Crystal record: Mn2NiWO6 (R3)

The starting structure is that of Mn2FeWO6 (R3), with Fe replaced by Ni.

VASP relaxed the atoms and the lattice in PBE+U, with PBE PAW potentials (O, Mn_pv, Ni_pv, W_sv), a 520 eV cutoff, Gaussian smearing of 0.05 eV, U = 3.9 eV on Mn d, U = 6.2 eV on Ni d, U = 6.2 eV on W d and 5×5×5 k-points along the computed cell's own vectors. r2SCAN was run once at that geometry, with no U, from the same starting spins. The spins are collinear and spin–orbit coupling is left out, so no moment has an orbital part. An atom's moment is the part within a sphere round it, so the atoms' moments needn't add up to the cell's. In a test, such moments on V to Ni lay typically 0.2 to 0.4 μB from measured ordered moments. In a test, a search of spin orders like the one below ended with antiparallel spins for three in four known antiferromagnets, and with parallel ones for seven in eight ferromagnets.

Computing times, on virtual CPUs of a shared Intel Xeon server
Method | k-points | Work | Runs | Total CPU time
PBE+U (VASP) | 5×5×5 | 1 cell of 10 atoms, relaxed | 6 | 25 min
r2SCAN (VASP) | 5×5×5 | 1 cell of 10 atoms, fixed geometry | 1 | 8.9 min
A total includes any relaxation, mostly from another method's geometry, and further runs for band edges, spin states, other properties or references, whose cells and meshes can differ.

The PBE+U formation energy is against the pure elements, each relaxed by the same method but with no U on Mn, Ni or W. It includes the fitted corrections of Wang et al. (2021) that the Materials Project uses: −0.687 eV for each O, −1.668 eV for each Mn, −2.541 eV for each Ni and −4.438 eV for each W. In a test on known compounds, such values lay typically 0.05 eV per atom from measured enthalpies, and over 0.18 in one case of ten. It doesn't show whether the crystal is stable against other compounds.

Property | Method and value
Net spin moment of the 10-atom cell | PBE+U gives 2.00 μB, r2SCAN gives 2.00 μB
Formation energy | PBE+U gives −1.958 eV/atom
Volume | PBE+U gives 11.47 Å³ per atom

In PBE+U the state given has antiparallel spins that don't cancel, and a gap at the computed k-points. Its spins started with sizes of 5 μB on Mn and 3 μB on Ni. The crystal was first relaxed from a start with parallel spins, and two other patterns of signs were then tried at that geometry. The lower lay 14 meV per atom of Mn or Ni below the first state, so it was relaxed in its turn and is the one given. The first had parallel spins, with a net moment of 12.00 μB for this cell. An order that wasn't tried may lie lower. The relaxation kept the symmetry of the atoms and their starting spins. Any distortions of under 0.02 Å were then averaged out.

The crystal is trigonal, R3 (No. 146, hexagonal axes), with a = 5.324 Å, c = 14.018 Å. These and the sites are of the conventional cell, and the computed one has 10 atoms.

Element | Site | Position | Spin moment in PBE+U (μB) | Spin moment in r2SCAN (μB)
O | 9b | 0.6341, 0.0272, 0.2380 | 0.03 | 0.05
O | 9b | 0.0456, 0.3288, 0.0661 | 0.00 | 0.02
Mn | 3a | 0, 0, 0.7814 | 4.60 | 4.48
Mn | 3a | 0, 0, 0.2788 | −4.60 | −4.48
Ni | 3a | 0, 0, 0.4973 | 1.80 | 1.68
W | 3a | 0, 0, 0.9938 | 0.10 | 0.11